Relaxed structures: Cs2BrI

Biaxial strain was applied to Cs2BrI in the (001) plane. Positive strain is tensile. The atoms and the rest of the lattice relaxed, so that the only stress is the imposed one.

Cs2BrI (P4/mmm), -0.5% biaxial strain in the (001) plane, relaxed in PBE (Quantum ESPRESSO):
{"group": "P4/mmm", "cell": {"a": 4.5, "c": 9.082}, "sites": [["Br", "1c", 0.5, 0.5, 0], ["Cs", "2g", 0, 0, 0.2377], ["I", "1d", 0.5, 0.5, 0.5]]}

Cs2BrI (P4/mmm), -1% biaxial strain in the (001) plane, relaxed in PBE (Quantum ESPRESSO):
{"group": "P4/mmm", "cell": {"a": 4.478, "c": 9.101}, "sites": [["Br", "1c", 0.5, 0.5, 0], ["Cs", "2g", 0, 0, 0.2376], ["I", "1d", 0.5, 0.5, 0.5]]}

Cs2BrI (P4/mmm), -1.5% biaxial strain in the (001) plane, relaxed in PBE (Quantum ESPRESSO):
{"group": "P4/mmm", "cell": {"a": 4.455, "c": 9.121}, "sites": [["Br", "1c", 0.5, 0.5, 0], ["Cs", "2g", 0, 0, 0.2375], ["I", "1d", 0.5, 0.5, 0.5]]}

Cs2BrI (P4/mmm), -1.5% biaxial strain in the (001) plane, other dimensions held, relaxed in PBE (Quantum ESPRESSO):
{"group": "P4/mmm", "cell": {"a": 4.455, "c": 9.065}, "sites": [["Br", "1c", 0.5, 0.5, 0], ["Cs", "2g", 0, 0, 0.2374], ["I", "1d", 0.5, 0.5, 0.5]]}
